Relaxed structures: HgZn3S3Te

One point defect at a time was put into HgZn3S3Te: S vacancy (site 1 of 3); S vacancy (site 3 of 3); Zn vacancy (site 2 of 3). The perfect cell has 32 atoms. Its lattice was held, and the atoms relaxed.

A neutral S vacancy (site 1 of 3) in HgZn3S3Te (R3m), 32-atom cell, spin-polarized, relaxed in r2SCAN (VASP):
{"group": "R3m", "cell": {"a": 7.962, "c": 40.301}, "sites": [["Hg", "3a", 0, 0, 0.1885], ["Hg", "9b", 0.0202, 0.5101, 0.2469], ["S", "3a", 0, 0, 0.4385], ["S", "3a", 0, 0, 0.6934], ["S", "9b", 0.0014, 0.5007, 0.4381], ["S", "9b", 0.0022, 0.5011, 0.1819], ["S", "9b", 0.1676, 0.3352, 0.029], ["Te", "3a", 0, 0, 0.9476], ["Te", "9b", 0.0546, 0.5273, 0.9433], ["Zn", "3a", 0, 0, 0.0129], ["Zn", "3a", 0, 0, 0.4963], ["Zn", "3a", 0, 0, 0.7517], ["Zn", "9b", 0.0302, 0.5151, 0.4961], ["Zn", "9b", 0.1673, 0.3345, 0.3421], ["Zn", "9b", 0.168, 0.3361, 0.0869]]}

A neutral S vacancy (site 1 of 3) in HgZn3S3Te (R3m), 32-atom cell, spin-polarized, relaxed in PBEsol (VASP):
{"group": "R3m", "cell": {"a": 7.904, "c": 40.074}, "sites": [["Hg", "3a", 0, 0, 0.1892], ["Hg", "9b", 0.0216, 0.5108, 0.2457], ["S", "3a", 0, 0, 0.4382], ["S", "3a", 0, 0, 0.6932], ["S", "9b", 0.0014, 0.5007, 0.4382], ["S", "9b", 0.0031, 0.5015, 0.1819], ["S", "9b", 0.1673, 0.3347, 0.0288], ["Te", "3a", 0, 0, 0.9467], ["Te", "9b", 0.0587, 0.5294, 0.9435], ["Zn", "3a", 0, 0, 0.0126], ["Zn", "3a", 0, 0, 0.4961], ["Zn", "3a", 0, 0, 0.7521], ["Zn", "9b", 0.024, 0.512, 0.4966], ["Zn", "9b", 0.1668, 0.3337, 0.3426], ["Zn", "9b", 0.1671, 0.3342, 0.0872]]}

A neutral S vacancy (site 3 of 3) in HgZn3S3Te (R3m), 32-atom cell, spin-polarized, relaxed in r2SCAN (VASP):
{"group": "R3m", "cell": {"a": 7.962, "c": 40.301}, "sites": [["Hg", "3a", 0, 0, 0.2392], ["Hg", "9b", 0.0083, 0.5042, 0.2409], ["S", "3a", 0, 0, 0.1765], ["S", "3a", 0, 0, 0.4362], ["S", "9b", 0.0005, 0.5002, 0.1786], ["S", "9b", 0.0012, 0.5006, 0.695], ["S", "9b", 0.0082, 0.5041, 0.4345], ["Te", "3a", 0, 0, 0.9442], ["Te", "9b", 0.0029, 0.5014, 0.9475], ["Zn", "3a", 0, 0, 0.0107], ["Zn", "3a", 0, 0, 0.4938], ["Zn", "3a", 0, 0, 0.7351], ["Zn", "9b", 0.0048, 0.5024, 0.4925], ["Zn", "9b", 0.0059, 0.503, 0.7533], ["Zn", "9b", 0.1708, 0.3416, 0.3478]]}

A neutral S vacancy (site 3 of 3) in HgZn3S3Te (R3m), 32-atom cell, spin-polarized, relaxed in PBEsol (VASP) (doubtful):
{"group": "R3m", "cell": {"a": 7.904, "c": 40.074}, "sites": [["Hg", "3a", 0, 0, 0.736], ["Hg", "9b", 0.0156, 0.5078, 0.7414], ["S", "3a", 0, 0, 0.6737], ["S", "3a", 0, 0, 0.9359], ["S", "9b", 0.0005, 0.5003, 0.6789], ["S", "9b", 0.0104, 0.5052, 0.9338], ["S", "9b", 0.1669, 0.3339, 0.5274], ["Te", "3a", 0, 0, 0.4444], ["Te", "9b", 0.0117, 0.5059, 0.4485], ["Zn", "3a", 0, 0, 0.2352], ["Zn", "3a", 0, 0, 0.5126], ["Zn", "3a", 0, 0, 0.9935], ["Zn", "9b", 0.0053, 0.5027, 0.2523], ["Zn", "9b", 0.0072, 0.5036, 0.9918], ["Zn", "9b", 0.1828, 0.3657, 0.8508]]}

A neutral Zn vacancy (site 2 of 3) in HgZn3S3Te (R3m), 32-atom cell, spin-polarized, relaxed in r2SCAN (VASP):
{"group": "R3m", "cell": {"a": 7.962, "c": 40.301}, "sites": [["Hg", "3a", 0, 0, 0.7374], ["Hg", "9b", 0.1701, 0.3401, 0.0689], ["S", "3a", 0, 0, 0.1944], ["S", "3a", 0, 0, 0.6769], ["S", "3a", 0, 0, 0.9372], ["S", "9b", 0.0007, 0.5004, 0.1944], ["S", "9b", 0.0034, 0.5017, 0.6763], ["S", "9b", 0.1671, 0.3342, 0.2694], ["Te", "3a", 0, 0, 0.4453], ["Te", "9b", 0.1689, 0.3378, 0.7778], ["Zn", "3a", 0, 0, 0.2542], ["Zn", "3a", 0, 0, 0.5132], ["Zn", "9b", 0.0014, 0.5007, 0.5128], ["Zn", "9b", 0.0154, 0.5077, 0.9947], ["Zn", "9b", 0.1729, 0.3457, 0.5879]]}

A neutral Zn vacancy (site 2 of 3) in HgZn3S3Te (R3m), 32-atom cell, spin-polarized, relaxed in PBEsol (VASP):
{"group": "R3m", "cell": {"a": 7.904, "c": 40.074}, "sites": [["Hg", "3a", 0, 0, 0.7379], ["Hg", "9b", 0.1714, 0.3428, 0.0687], ["S", "3a", 0, 0, 0.1944], ["S", "3a", 0, 0, 0.6771], ["S", "3a", 0, 0, 0.9384], ["S", "9b", 0.0001, 0.5, 0.1945], ["S", "9b", 0.0069, 0.5034, 0.6761], ["S", "9b", 0.1673, 0.3346, 0.2694], ["Te", "3a", 0, 0, 0.4455], ["Te", "9b", 0.1701, 0.3401, 0.7777], ["Zn", "3a", 0, 0, 0.2541], ["Zn", "3a", 0, 0, 0.5135], ["Zn", "9b", 0.0011, 0.5005, 0.5123], ["Zn", "9b", 0.0151, 0.5076, 0.9949], ["Zn", "9b", 0.173, 0.346, 0.5879]]}
